Relaxed structures: LaMn2Si2

Films of LaMn2Si2 with (101) faces were cut to different thicknesses. Each has the bulk's composition, and bare surfaces. The in-plane lattice was held at the bulk's, and all atoms relaxed.

The (101) surface of LaMn2Si2 (I4/mmm), 3.7 Å film, spin-polarized, relaxed in PBEsol (Quantum ESPRESSO):
5
Lattice="5.9528 0.0027 0 -1.321 3.7365 0 0 0 15.753" pbc="T T F"
Si -0.203 2.03 6.485
Mn 1.498 0.53 6.985
La 3.309 3.272 7.877
Mn 0.488 2.274 8.768
Si 2.189 0.774 9.268

The (101) surface of LaMn2Si2 (I4/mmm), 7.4 Å film, spin-polarized, relaxed in PBEsol (Quantum ESPRESSO):
10
Lattice="5.9528 0.0027 0 -1.321 3.7365 0 0 0 19.4606" pbc="T T F"
Si -0.125 2.058 6.691
Mn 1.359 0.48 7.37
La 3.092 3.195 7.661
Mn 0.375 2.235 9.033
Si 2.233 0.789 9.459
Si 4.383 1.55 10.002
Mn 0.288 0.102 10.428
La 2.203 2.881 11.799
Mn 5.257 1.858 12.09
Si 0.788 0.278 12.77

The (101) surface of LaMn2Si2 (I4/mmm), 11.1 Å film, spin-polarized, relaxed in PBEsol (Quantum ESPRESSO):
15
Lattice="5.9528 0.0027 0 -1.321 3.7365 0 0 0 23.1682" pbc="T T F"
Si -0.13 2.056 6.566
Mn 1.45 0.513 7.182
La 3.213 3.238 7.716
Mn 0.354 2.227 8.887
Si 2.178 0.77 9.354
Si 4.474 1.582 10.183
Mn 0.321 0.114 10.645
La 1.986 2.804 11.584
Mn 4.972 1.758 12.523
Si 0.819 0.29 12.985
Si 3.115 1.101 13.814
Mn 3.618 3.381 14.281
La 0.759 2.37 15.452
Mn 3.843 1.359 15.987
Si 4.102 3.552 16.602
